Relaxed structures: CdZn3S4

Biaxial strain was applied to CdZn3S4 in the (0001) plane. Positive strain is tensile. Indices refer to the conventional cell of the ordered crystal (P3m1). The atoms and the rest of the lattice relaxed, so that the only stress is the imposed one.

CdZn3S4 (P3m1), -1.5% biaxial strain in the (0001) plane, relaxed in PBEsol (VASP):
{"group": "P3m1", "cell": {"a": 3.8, "c": 25.757}, "sites": [["Cd", "1a", 0, 0, 0.4982], ["Cd", "1b", "1/3", "2/3", 0.7583], ["S", "1a", 0, 0, 0.0952], ["S", "1a", 0, 0, 0.5953], ["S", "1b", "1/3", "2/3", 0.2151], ["S", "1b", "1/3", "2/3", 0.4547], ["S", "1b", "1/3", "2/3", 0.8553], ["S", "1c", "2/3", "1/3", 0.3354], ["S", "1c", "2/3", "1/3", 0.7148], ["S", "1c", "2/3", "1/3", 0.9753], ["Zn", "1a", 0, 0, 0.0055], ["Zn", "1b", "1/3", "2/3", 0.1253], ["Zn", "1b", "1/3", "2/3", 0.3654], ["Zn", "1c", "2/3", "1/3", 0.2455], ["Zn", "1c", "2/3", "1/3", 0.6254], ["Zn", "1c", "2/3", "1/3", 0.8856]]}

CdZn3S4 (P3m1), +1.5% biaxial strain in the (0001) plane, relaxed in PBEsol (VASP):
{"group": "P3m1", "cell": {"a": 3.916, "c": 25.232}, "sites": [["Cd", "1a", 0, 0, 0.4968], ["Cd", "1b", "1/3", "2/3", 0.7563], ["S", "1a", 0, 0, 0.0963], ["S", "1a", 0, 0, 0.5964], ["S", "1b", "1/3", "2/3", 0.2164], ["S", "1b", "1/3", "2/3", 0.4565], ["S", "1b", "1/3", "2/3", 0.856], ["S", "1c", "2/3", "1/3", 0.337], ["S", "1c", "2/3", "1/3", 0.716], ["S", "1c", "2/3", "1/3", 0.9762], ["Zn", "1a", 0, 0, 0.0042], ["Zn", "1b", "1/3", "2/3", 0.1243], ["Zn", "1b", "1/3", "2/3", 0.3648], ["Zn", "1c", "2/3", "1/3", 0.2447], ["Zn", "1c", "2/3", "1/3", 0.6243], ["Zn", "1c", "2/3", "1/3", 0.8841]]}

CdZn3S4 (P3m1), +3% biaxial strain in the (0001) plane, relaxed in PBEsol (VASP):
{"group": "P3m1", "cell": {"a": 3.974, "c": 24.981}, "sites": [["Cd", "1a", 0, 0, 0.496], ["Cd", "1b", "1/3", "2/3", 0.7553], ["S", "1a", 0, 0, 0.0967], ["S", "1a", 0, 0, 0.5969], ["S", "1b", "1/3", "2/3", 0.217], ["S", "1b", "1/3", "2/3", 0.4573], ["S", "1b", "1/3", "2/3", 0.8563], ["S", "1c", "2/3", "1/3", 0.3378], ["S", "1c", "2/3", "1/3", 0.7166], ["S", "1c", "2/3", "1/3", 0.9765], ["Zn", "1a", 0, 0, 0.0036], ["Zn", "1b", "1/3", "2/3", 0.1238], ["Zn", "1b", "1/3", "2/3", 0.3646], ["Zn", "1c", "2/3", "1/3", 0.2445], ["Zn", "1c", "2/3", "1/3", 0.6239], ["Zn", "1c", "2/3", "1/3", 0.8834]]}

CdZn3S4 (P3m1), +3% biaxial strain in the (0001) plane, other dimensions held, relaxed in PBEsol (VASP):
{"group": "P3m1", "cell": {"a": 3.974, "c": 25.49}, "sites": [["Cd", "1a", 0, 0, 0.4964], ["Cd", "1b", "1/3", "2/3", 0.7557], ["S", "1a", 0, 0, 0.0963], ["S", "1a", 0, 0, 0.5963], ["S", "1b", "1/3", "2/3", 0.2165], ["S", "1b", "1/3", "2/3", 0.4569], ["S", "1b", "1/3", "2/3", 0.8556], ["S", "1c", "2/3", "1/3", 0.3372], ["S", "1c", "2/3", "1/3", 0.7162], ["S", "1c", "2/3", "1/3", 0.976], ["Zn", "1a", 0, 0, 0.0042], ["Zn", "1b", "1/3", "2/3", 0.1244], ["Zn", "1b", "1/3", "2/3", 0.3652], ["Zn", "1c", "2/3", "1/3", 0.245], ["Zn", "1c", "2/3", "1/3", 0.6245], ["Zn", "1c", "2/3", "1/3", 0.8839]]}
